Computed properties of Sc2AlGa3As6 (P31m)

This crystal was modelled from InGaN2 (P3m1; itself made from GaN by substitution) by replacing N by P, then replacing In by Al, then replacing P by As, then replacing 66.7% of the Al by Sc in an ordered pattern.

How was it computed?
The DFT code relaxed the cell in PBEsol, with the DFT code's soft PAW datasets, plane waves to 420 eV, Gaussian smearing of 0.02 eV. That geometry also served for the hybrid r2SCANh. A copy was also relaxed with the machine-learned potential PET-MAD-S 1.6.

Computing times, on virtual CPUs of a shared Intel Xeon (Granite Rapids) server
Method | k-points | One run
PBEsol | 4×4×4 | 82 s on 1 CPU
r2SCAN | 4×4×4 | 56 s on 1 CPU
r2SCANh | 2×2×2 | 3.3 min on 2 CPUs
PET-MAD-S 1.6 | n/a | under 1 s on 1 CPU
One run is the wall time to compute the 12-atom cell from scratch, at fixed geometry with those k-points, plus any analysis of its bands, orbitals and charges, which differs between methods.

Where are the atoms?
The crystal is trigonal (P31m). Its primitive cell in extended XYZ format, in Å:
12
Lattice="0 0 6.7489 0 7.0999 0 -6.1487 -3.5499 0" pbc="T T T"
As 0 0 6.004
As -4.099 0 6.004
As -2.05 3.55 5.871
As -4.003 4.678 2.47
As -2.05 1.295 2.47
As -0.097 4.678 2.47
Ga -4.07 4.716 0.016
Ga -2.05 1.217 0.016
Ga -0.029 4.716 0.016
Sc 0 0 3.361
Sc -4.099 0 3.361
Al -2.05 3.55 3.372

What is known of its stability?
At 0 K, PBEsol finds no imaginary vibration at the zone centre. Its PBEsol energy of mixing from AlGaAs2 and ScGaAs2 in the P3m1 structure is +14 meV/atom.

What does the calculation predict?
Property | Method and value
Band gap (eV) | PBEsol gives 0.84, r2SCANh gives 1.76
Formation energy (eV/atom) | PBEsol gives −0.435, PET-MAD-S 1.6 gives −0.615
Volume per atom (Å³) | PBEsol gives 24.55, PET-MAD-S 1.6 gives 24.89
Bulk modulus (GPa) | PBEsol gives 63, PET-MAD-S 1.6 gives 63

In PBEsol the gap is direct in this ordered cell; the valence edge is mainly As p; the conduction edge is mainly Ga s, As s and As p.